Computed properties of AgLiCdSiS4 (I-4)

AgLiCdSiS4 was built from AgCuCdSiS4 (I-4) by replacing Cu by Li.

r2SCAN: meta-GGA DFT (our DFT code), gave the structure
HSE06: hybrid DFT (our DFT code), relaxed for itself
PBEsol: plane-wave DFT (our DFT code), relaxed for itself

Computing times, on virtual CPUs of a shared AMD EPYC server
Method | k-points | One run
r2SCAN (our DFT code) | 6×6×6 | 58 s on 1 CPU
PBEsol (our DFT code) | 6×6×6 | 38 s on 1 CPU
mBJ (VASP) | 6×6×6 | not given
HSE06 (our DFT code) | 3×3×3 | 48 s on 1 CPU
Hartree-Fock (our DFT code) | 3×3×3 | 91 s on 1 CPU
One run is the wall time to compute the 8-atom cell from scratch, at fixed geometry with those k-points, plus any analysis of its bands, orbitals and charges, which differs between methods. Semilocal runs correct the energies, forces and stresses of HSE06 (our DFT code) and Hartree-Fock (our DFT code) for a coarse k-mesh, and a single run's time leaves them out.

The formation energy's elemental references include the S8 molecule. The HSE06 k-mesh is coarse, which can put its gap about 0.05 eV off.

The crystal is tetragonal (I-4). Its primitive cell in fractional coordinates:
a, b, c = 6.837, 6.837, 6.837 Å; α, β, γ = 132.44°, 132.44°, 69.53°
Si 0.75 0.25 0.5
S 0.4278 0.9063 0.0663
S 0.0937 0.1599 0.5215
S 0.8401 0.3616 0.9337
S 0.6384 0.5722 0.4785
Li 0.5 0.5 0
Ag 0 0 0
Cd 0.25 0.75 0.5

Li has 4 S at 2.41 Å; Cd has 4 S at 2.57 Å; Si has 4 S at 2.14 Å.

Property | r2SCAN | HSE06 | PBEsol
Band gap (eV) | 2.16 | 2.84 | 1.71
Formation energy (eV/atom) | −0.869 | −0.836 | −0.736
Volume per atom (Å³) | 21.34 | 21.48 | 20.79
Mean static permittivity | 8.2 | n/a | 8.8
Bulk modulus (GPa) | n/a | 51 | 54
Harmonic-mean electron mass (m_e) | 0.276 | 0.272 | 0.252

In r2SCAN the gap is indirect; the valence edge is mainly S p and Ag d; the conduction edge is mainly Cd s and S s. Hartree-Fock typically makes a semiconductor's gap 5.9 eV too wide. Hartree-Fock in our DFT code disagrees on the band gap, giving 9.11 eV. AK13 in the program VASP disagrees on the harmonic-mean electron mass, giving 0.439 m_e.

At 0 K, r2SCAN finds no imaginary vibration at the zone centre.